Computed properties of ScSb3Se3Te3 (Pm)

ScSb3Se3Te3 was modelled from InSb3Se3Te3 (Pm; itself made from Sb2Te3 by substitution) by replacing In by Sc.

Our DFT code relaxed the cell in r2SCAN+rVV10, with our DFT code's soft PAW datasets, plane waves to 500 eV, Gaussian smearing of 0.02 eV. That geometry also served for the hybrid HSE06 (VASP). A copy was also relaxed with rVV10 (our DFT code).

Computing times, on virtual CPUs of a shared AMD EPYC server
Method | k-points | One run
r2SCAN+rVV10 (our DFT code) | 4×6×3 | 76 s on 2 CPUs
rVV10 (our DFT code) | 4×6×3 | 82 s on 1 CPU
r2SCAN+rVV10+SOC (our DFT code) | 4×6×3 | 64 s on 4 CPUs
PBE0 (VASP) | 2×3×2 | not given
HSE06 (VASP) | 2×3×2 | not given
One run is the wall time to compute the 10-atom cell from scratch, at fixed geometry with those k-points, plus any analysis of its bands, orbitals and charges, which differs between methods.

Spin-orbit coupling is left out of the properties listed below, though the crystal holds Sb and Te.

The crystal is monoclinic (Pm). Its primitive cell in POSCAR format:
ScSb3Se3Te3
1.0
7.1945 0 0.0224
0 4.0954 0
-2.368 0 10.0166
Se Sc Sb Te
3 1 3 3
Direct
0.0141 0 0.984
0.2739 0.5 0.3433
0.7422 0.5 0.661
0.0984 0.5 0.8249
0.6048 0 0.792
0.377 0 0.1819
0.9073 0.5 0.2031
0.7792 0 0.3641
0.2125 0 0.6522
0.4904 0.5 0.9936

Property | r2SCAN+rVV10 | HSE06 | rVV10
Band gap (eV) | 0.58 | 0.79 | 0.36
Formation energy (eV/atom) | −0.557 | n/a | −0.476
Volume per atom (Å³) | 29.54 | n/a | 30.49
Bulk modulus (GPa) | n/a | n/a | 33
Harmonic-mean electron mass (m_e) | 0.302 | n/a | 0.245
Harmonic-mean hole mass (m_e) | 0.27 | n/a | 0.21

In r2SCAN+rVV10 the gap is indirect; the valence edge is mainly Se p and Te p; the conduction edge is mainly Sb p. PBE0 typically makes a semiconductor's gap 0.5 eV too wide. The hybrid PBE0 in the program VASP disagrees on the band gap, giving 1.33 eV.

At 0 K, r2SCAN+rVV10 finds no imaginary vibration at the zone centre.